Relaxed structures: Y3PtAu2In3

Films of Y3PtAu2In3 with (10-10) faces were cut to different thicknesses. Each has the bulk's composition, and bare surfaces. Indices refer to the conventional cell of the ordered crystal (P-62m). The in-plane lattice was held at the bulk's, and all atoms relaxed.

Y3PtAu2In3 (P-62m), relaxed in PBEsol:
{"group": "P-62m", "cell": {"a": 7.671, "c": 3.847}, "sites": [["Au", "2c", "1/3", "2/3", 0], ["In", "3f", 0, 0.2581, 0], ["Pt", "1b", 0, 0, 0.5], ["Y", "3g", 0, 0.5991, 0.5]]}

The (10-10) surface of Y3PtAu2In3 (P-62m), 6.6 Å film, relaxed in r2SCAN:
9
Lattice="7.7314 0 0 0 3.8915 0 0 0 18.3242" pbc="T T F"
Y 2.328 0 6.659
Au 7.724 1.946 7.112
In 4.872 1.946 7.213
Pt 3.885 0 9.162
Y 6.829 0 9.162
In 1.96 1.946 9.162
In 4.872 1.946 11.111
Au 7.724 1.946 11.212
Y 2.328 0 11.665

The (10-10) surface of Y3PtAu2In3 (P-62m), 6.6 Å film, relaxed in PBEsol:
9
Lattice="7.6711 0 0 0 3.8464 0 0 0 18.3242" pbc="T T F"
Y 2.284 0 6.689
Au 7.659 1.923 7.106
In 4.834 1.923 7.248
Pt 3.879 0 9.162
Y 6.82 0 9.162
In 1.938 1.923 9.162
In 4.834 1.923 11.076
Au 7.659 1.923 11.218
Y 2.284 0 11.636

The (10-10) surface of Y3PtAu2In3 (P-62m), 13.3 Å film, relaxed in r2SCAN:
18
Lattice="7.7314 0 0 0 3.8915 0 0 0 24.9677" pbc="T T F"
Y 2.377 0 6.644
Au 0.029 1.946 7.077
In 4.885 1.946 7.163
Pt 3.869 0 9.126
Y 6.881 0 9.089
In 1.915 1.946 9.227
In 4.832 1.946 10.845
Au 7.711 1.946 11.34
Y 2.294 0 11.869
Y 6.159 0 13.099
Au 3.845 1.946 13.628
In 0.966 1.946 14.123
In 5.781 1.946 15.741
Pt 0.003 0 15.841
Y 3.015 0 15.879
In 1.02 1.946 17.805
Au 3.895 1.946 17.891
Y 6.242 0 18.323

The (10-10) surface of Y3PtAu2In3 (P-62m), 13.3 Å film, relaxed in PBEsol:
18
Lattice="7.6711 0 0 0 3.8464 0 0 0 24.9677" pbc="T T F"
Y 2.322 0 6.688
Au 0.017 1.923 7.097
In 4.837 1.923 7.216
Y 6.844 0 9.111
Pt 3.846 0 9.155
In 1.887 1.923 9.246
In 4.815 1.923 10.867
Au 7.661 1.923 11.358
Y 2.291 0 11.862
Y 6.126 0 13.106
Au 3.825 1.923 13.609
In 0.98 1.923 14.101
In 5.723 1.923 15.721
Pt 0.01 0 15.813
Y 3.009 0 15.857
In 1.002 1.923 17.752
Au 3.852 1.923 17.871
Y 6.158 0 18.279

The (10-10) surface of Y3PtAu2In3 (P-62m), 19.9 Å film, relaxed in r2SCAN:
27
Lattice="7.7314 0 0 0 3.8915 0 0 0 31.6111" pbc="T T F"
Y 2.37 0 6.608
Au 0.027 1.946 7.042
In 4.881 1.946 7.149
Pt 3.877 0 9.103
Y 6.895 0 9.063
In 1.922 1.946 9.199
In 4.847 1.946 10.826
Au 7.719 1.946 11.322
Y 2.308 0 11.836
Y 6.163 0 13.112
Au 3.859 1.946 13.58
In 0.973 1.946 14.091
Y 3.095 0 15.806
Pt 7.721 0 15.806
In 5.739 1.946 15.806
In 0.973 1.946 17.52
Au 3.859 1.946 18.031
Y 6.163 0 18.499
Y 2.308 0 19.775
Au 7.719 1.946 20.289
In 4.847 1.946 20.785
In 1.922 1.946 22.412
Pt 3.877 0 22.508
Y 6.895 0 22.548
In 4.881 1.946 24.462
Au 0.027 1.946 24.569
Y 2.37 0 25.003

The (10-10) surface of Y3PtAu2In3 (P-62m), 19.9 Å film, relaxed in PBEsol:
27
Lattice="7.6711 0 0 0 3.8464 0 0 0 31.6111" pbc="T T F"
Y 2.313 0 6.678
Au 0.012 1.923 7.089
In 4.83 1.923 7.229
Y 6.855 0 9.11
Pt 3.849 0 9.157
In 1.889 1.923 9.245
In 4.826 1.923 10.872
Au 7.666 1.923 11.365
Y 2.301 0 11.855
Y 6.124 0 13.137
Au 3.835 1.923 13.596
In 0.981 1.923 14.093
Y 3.073 0 15.806
Pt 7.668 0 15.806
In 5.69 1.923 15.806
In 0.981 1.923 17.518
Au 3.835 1.923 18.015
Y 6.124 0 18.474
Y 2.301 0 19.756
Au 7.666 1.923 20.246
In 4.826 1.923 20.739
In 1.889 1.923 22.366
Pt 3.849 0 22.454
Y 6.855 0 22.501
In 4.83 1.923 24.383
Au 0.012 1.923 24.523
Y 2.313 0 24.933
